Relaxed structures: NbTi2Te6

In NbTi2Te6, every Ti atom was replaced by Mn, Mo or Sn. Each began in the structure of NbTi2Te6, and the atoms and the lattice relaxed within its symmetry.

NbTi2Te6 (C2/m), relaxed in rVV10:
{"group": "C2/m", "cell": {"a": 17.686, "b": 3.773, "c": 8.221, "beta": 109.84}, "sites": [["Nb", "2a", 0, 0, 0], ["Te", "4i", 0.001, 0.5, 0.7424], ["Te", "4i", 0.1663, 0, 0.5832], ["Te", "4i", 0.1692, 0, 0.0821], ["Ti", "4i", 0.1657, 0.5, 0.3307]]}

NbMn2Te6 (C2/m), spin-polarized, relaxed in rVV10:
{"group": "C2/m", "cell": {"a": 16.362, "b": 3.76, "c": 8.403, "beta": 110.12}, "sites": [["Mn", "4i", 0.155, 0.5, 0.3081], ["Nb", "2a", 0, 0, 0], ["Te", "4i", 0.0147, 0.5, 0.756], ["Te", "4i", 0.1669, 0, 0.5444], ["Te", "4i", 0.1835, 0, 0.1081]]}

NbMo2Te6 (C2/m), unstable to distortion according to a learned potential, relaxed in rVV10:
{"group": "C2/m", "cell": {"a": 17.816, "b": 3.615, "c": 8.32, "beta": 113.09}, "sites": [["Mo", "4i", 0.182, 0.5, 0.3673], ["Nb", "2a", 0, 0, 0], ["Te", "4i", 0.0045, 0.5, 0.2623], ["Te", "4i", 0.1612, 0, 0.5987], ["Te", "4i", 0.1708, 0, 0.0951]]}

NbSn2Te6 (C2/m), relaxed in rVV10:
{"group": "C2/m", "cell": {"a": 18.656, "b": 4.009, "c": 7.944, "beta": 98.0}, "sites": [["Nb", "2a", 0, 0, 0], ["Sn", "4i", 0.1713, 0.5, 0.3366], ["Te", "4i", 0.0008, 0.5, 0.2553], ["Te", "4i", 0.1536, 0, 0.0356], ["Te", "4i", 0.1647, 0, 0.6176]]}

NbMn2Te6 (C2/m), held on the lattice of NbTi2Te6, spin-polarized, relaxed in rVV10:
{"group": "C2/m", "cell": {"a": 17.685, "b": 3.773, "c": 8.221, "beta": 109.84}, "sites": [["Mn", "4i", 0.1582, 0.5, 0.3148], ["Nb", "2a", 0, 0, 0], ["Te", "4i", 0.0006, 0.5, 0.7404], ["Te", "4i", 0.1705, 0, 0.0908], ["Te", "4i", 0.1756, 0, 0.561]]}
